Relaxed structures: TaNb2Co3

In TaNb2Co3, one Nb atom in 8 was replaced by V, Zr or W. All runs used one cell of 24 atoms, in which the atoms and the lattice relaxed.

TaNb2Co3 (P4/mmm), spin-polarized, relaxed in r2SCAN:
{"group": "P4/mmm", "cell": {"a": 3.075, "c": 9.252}, "sites": [["Co", "1c", 0.5, 0.5, 0], ["Co", "2h", 0.5, 0.5, 0.3365], ["Nb", "2g", 0, 0, 0.1668], ["Ta", "1b", 0, 0, 0.5]]}

TaNb2Co3 (P4/mmm), spin-polarized, relaxed in PBEsol:
{"group": "P4/mmm", "cell": {"a": 3.041, "c": 9.144}, "sites": [["Co", "1c", 0.5, 0.5, 0], ["Co", "2h", 0.5, 0.5, 0.3371], ["Nb", "2g", 0, 0, 0.1663], ["Ta", "1b", 0, 0, 0.5]]}

V substituting for Nb in TaNb2Co3 (P4/mmm), 1 in 8, spin-polarized, relaxed in r2SCAN:
{"group": "I4mm", "cell": {"a": 6.128, "c": 18.388}, "sites": [["Co", "8c", 0.2465, 0.2465, 0.5016], ["Co", "8c", 0.2476, 0.2476, 0.6667], ["Co", "8c", 0.2498, 0.2498, 0.3317], ["Nb", "2a", 0, 0, 0.083], ["Nb", "2a", 0, 0, 0.4179], ["Nb", "2a", 0, 0, 0.9173], ["Nb", "4b", 0, 0.5, 0.0833], ["Nb", "4b", 0, 0.5, 0.4169], ["Ta", "2a", 0, 0, 0.2492], ["Ta", "2a", 0, 0, 0.7485], ["Ta", "4b", 0, 0.5, 0.2497], ["V", "2a", 0, 0, 0.5839]]}

V substituting for Nb in TaNb2Co3 (P4/mmm), 1 in 8, spin-polarized, relaxed in PBEsol:
{"group": "I4mm", "cell": {"a": 6.06, "c": 18.137}, "sites": [["Co", "8c", 0.2382, 0.2382, 0.5029], ["Co", "8c", 0.2417, 0.2417, 0.666], ["Co", "8c", 0.2488, 0.2488, 0.3312], ["Nb", "2a", 0, 0, 0.0817], ["Nb", "2a", 0, 0, 0.4159], ["Nb", "2a", 0, 0, 0.9203], ["Nb", "4b", 0, 0.5, 0.0832], ["Nb", "4b", 0, 0.5, 0.4175], ["Ta", "2a", 0, 0, 0.2459], ["Ta", "2a", 0, 0, 0.751], ["Ta", "4b", 0, 0.5, 0.2495], ["V", "2a", 0, 0, 0.5842]]}

Zr substituting for Nb in TaNb2Co3 (P4/mmm), 1 in 8, spin-polarized, relaxed in r2SCAN:
{"group": "I4mm", "cell": {"a": 6.173, "c": 18.545}, "sites": [["Co", "8c", 0.2468, 0.2468, 0.9983], ["Co", "8c", 0.2474, 0.2474, 0.1698], ["Co", "8c", 0.2499, 0.2499, 0.8319], ["Nb", "2a", 0, 0, 0.0836], ["Nb", "2a", 0, 0, 0.4154], ["Nb", "2a", 0, 0, 0.9162], ["Nb", "4b", 0, 0.5, 0.0834], ["Nb", "4b", 0, 0.5, 0.4165], ["Ta", "2a", 0, 0, 0.2505], ["Ta", "2a", 0, 0, 0.7513], ["Ta", "4b", 0, 0.5, 0.25], ["Zr", "2a", 0, 0, 0.5831]]}

Zr substituting for Nb in TaNb2Co3 (P4/mmm), 1 in 8, spin-polarized, relaxed in PBEsol:
{"group": "I4mm", "cell": {"a": 6.095, "c": 18.354}, "sites": [["Co", "8c", 0.2458, 0.2458, 0.9981], ["Co", "8c", 0.2463, 0.2463, 0.1705], ["Co", "8c", 0.2498, 0.2498, 0.8315], ["Nb", "2a", 0, 0, 0.0834], ["Nb", "2a", 0, 0, 0.4158], ["Nb", "2a", 0, 0, 0.916], ["Nb", "4b", 0, 0.5, 0.083], ["Nb", "4b", 0, 0.5, 0.4167], ["Ta", "2a", 0, 0, 0.251], ["Ta", "2a", 0, 0, 0.7511], ["Ta", "4b", 0, 0.5, 0.25], ["Zr", "2a", 0, 0, 0.5831]]}

W substituting for Nb in TaNb2Co3 (P4/mmm), 1 in 8, spin-polarized, relaxed in r2SCAN:
{"group": "I4mm", "cell": {"a": 6.137, "c": 18.453}, "sites": [["Co", "8c", 0.2467, 0.2467, 0.5015], ["Co", "8c", 0.2475, 0.2475, 0.6668], ["Co", "8c", 0.2498, 0.2498, 0.3316], ["Nb", "2a", 0, 0, 0.0831], ["Nb", "2a", 0, 0, 0.4173], ["Nb", "2a", 0, 0, 0.9171], ["Nb", "4b", 0, 0.5, 0.0834], ["Nb", "4b", 0, 0.5, 0.4165], ["Ta", "2a", 0, 0, 0.2494], ["Ta", "2a", 0, 0, 0.7492], ["Ta", "4b", 0, 0.5, 0.2501], ["W", "2a", 0, 0, 0.5837]]}

W substituting for Nb in TaNb2Co3 (P4/mmm), 1 in 8, spin-polarized, relaxed in PBEsol:
{"group": "I4mm", "cell": {"a": 6.065, "c": 18.272}, "sites": [["Co", "8c", 0.2458, 0.2458, 0.5016], ["Co", "8c", 0.2471, 0.2471, 0.6672], ["Co", "8c", 0.2499, 0.2499, 0.3311], ["Nb", "2a", 0, 0, 0.0827], ["Nb", "2a", 0, 0, 0.4171], ["Nb", "2a", 0, 0, 0.9177], ["Nb", "4b", 0, 0.5, 0.0832], ["Nb", "4b", 0, 0.5, 0.4169], ["Ta", "2a", 0, 0, 0.249], ["Ta", "2a", 0, 0, 0.7495], ["Ta", "4b", 0, 0.5, 0.25], ["W", "2a", 0, 0, 0.5836]]}
